Relaxed structures: Cs2SnF6

In Cs2SnF6, every Cs atom was replaced by K, Rb or Tl. Each began in the structure of Cs2SnF6, and the atoms and the lattice relaxed within its symmetry.

Cs2SnF6 (P-3m1), relaxed in PBE (VASP):
{"group": "P-3m1", "cell": {"a": 6.445, "c": 5.179}, "sites": [["Cs", "2d", "1/3", "2/3", 0.3027], ["F", "6i", 0.1502, 0.3004, 0.785], ["Sn", "1a", 0, 0, 0]]}

Cs2SnF6 (P-3m1), relaxed in WC (GPAW):
{"group": "P-3m1", "cell": {"a": 6.285, "c": 5.053}, "sites": [["Cs", "2d", "1/3", "2/3", 0.2995], ["F", "6i", 0.1518, 0.3036, 0.7827], ["Sn", "1a", 0, 0, 0]]}

Cs2SnF6 (P-3m1), relaxed in rSCAN (VASP):
{"group": "P-3m1", "cell": {"a": 6.302, "c": 4.961}, "sites": [["Cs", "2d", "1/3", "2/3", 0.3019], ["F", "6i", 0.1511, 0.3022, 0.7797], ["Sn", "1a", 0, 0, 0]]}

Cs2SnF6 (P-3m1), relaxed in PBEsol (SIESTA):
{"group": "P-3m1", "cell": {"a": 6.292, "c": 4.998}, "sites": [["Cs", "2d", "1/3", "2/3", 0.2931], ["F", "6i", 0.1544, 0.3088, 0.7791], ["Sn", "1a", 0, 0, 0]]}

K2SnF6 (P-3m1), relaxed in PBE (VASP):
{"group": "P-3m1", "cell": {"a": 6.004, "c": 4.779}, "sites": [["F", "6i", 0.1616, 0.3231, 0.7703], ["K", "2d", "1/3", "2/3", 0.3084], ["Sn", "1a", 0, 0, 0]]}

K2SnF6 (P-3m1), relaxed in WC (GPAW):
{"group": "P-3m1", "cell": {"a": 5.888, "c": 4.666}, "sites": [["F", "6i", 0.1626, 0.3252, 0.7685], ["K", "2d", "1/3", "2/3", 0.303], ["Sn", "1a", 0, 0, 0]]}

K2SnF6 (P-3m1), relaxed in rSCAN (VASP):
{"group": "P-3m1", "cell": {"a": 5.836, "c": 4.58}, "sites": [["F", "6i", 0.1638, 0.3276, 0.7656], ["K", "2d", "1/3", "2/3", 0.3005], ["Sn", "1a", 0, 0, 0]]}

Rb2SnF6 (P-3m1), relaxed in WC (GPAW):
{"group": "P-3m1", "cell": {"a": 6.054, "c": 4.832}, "sites": [["F", "6i", 0.1579, 0.3158, 0.7748], ["Rb", "2d", "1/3", "2/3", 0.2984], ["Sn", "1a", 0, 0, 0]]}

Rb2SnF6 (P-3m1), relaxed in rSCAN (VASP):
{"group": "P-3m1", "cell": {"a": 6.021, "c": 4.746}, "sites": [["F", "6i", 0.1584, 0.3169, 0.7716], ["Rb", "2d", "1/3", "2/3", 0.3], ["Sn", "1a", 0, 0, 0]]}

Tl2SnF6 (P-3m1), relaxed in PBE (VASP):
{"group": "P-3m1", "cell": {"a": 6.177, "c": 4.966}, "sites": [["F", "6i", 0.1566, 0.3132, 0.7758], ["Sn", "1a", 0, 0, 0], ["Tl", "2d", "1/3", "2/3", 0.3118]]}

Tl2SnF6 (P-3m1), relaxed in WC (GPAW):
{"group": "P-3m1", "cell": {"a": 5.995, "c": 4.814}, "sites": [["F", "6i", 0.1591, 0.3182, 0.772], ["Sn", "1a", 0, 0, 0], ["Tl", "2d", "1/3", "2/3", 0.309]]}

Tl2SnF6 (P-3m1), relaxed in rSCAN (VASP):
{"group": "P-3m1", "cell": {"a": 6.02, "c": 4.761}, "sites": [["F", "6i", 0.158, 0.316, 0.7698], ["Sn", "1a", 0, 0, 0], ["Tl", "2d", "1/3", "2/3", 0.3126]]}

Tl2SnF6 (P-3m1), relaxed in PBEsol (SIESTA):
{"group": "P-3m1", "cell": {"a": 6.038, "c": 4.795}, "sites": [["F", "6i", 0.1611, 0.3222, 0.7705], ["Sn", "1a", 0, 0, 0], ["Tl", "2d", "1/3", "2/3", 0.2929]]}

Tl2SnF6 (P-3m1), held on the lattice of Cs2SnF6, relaxed in PBE (VASP) (doubtful):
{"group": "P-3m1", "cell": {"a": 6.445, "c": 5.179}, "sites": [["F", "6i", 0.1517, 0.3034, 0.7881], ["Sn", "1a", 0, 0, 0], ["Tl", "2d", "1/3", "2/3", 0.2539]]}

Tl2SnF6 (P-3m1), held on the lattice of Cs2SnF6, relaxed in WC (GPAW):
{"group": "P-3m1", "cell": {"a": 6.286, "c": 5.053}, "sites": [["F", "6i", 0.1539, 0.3079, 0.7881], ["Sn", "1a", 0, 0, 0], ["Tl", "2d", "1/3", "2/3", 0.2161]]}

Tl2SnF6 (P-3m1), held on the lattice of Cs2SnF6, relaxed in rSCAN (VASP):
{"group": "P-3m1", "cell": {"a": 6.302, "c": 4.961}, "sites": [["F", "6i", 0.1511, 0.3021, 0.7763], ["Sn", "1a", 0, 0, 0], ["Tl", "2d", "1/3", "2/3", 0.3483]]}
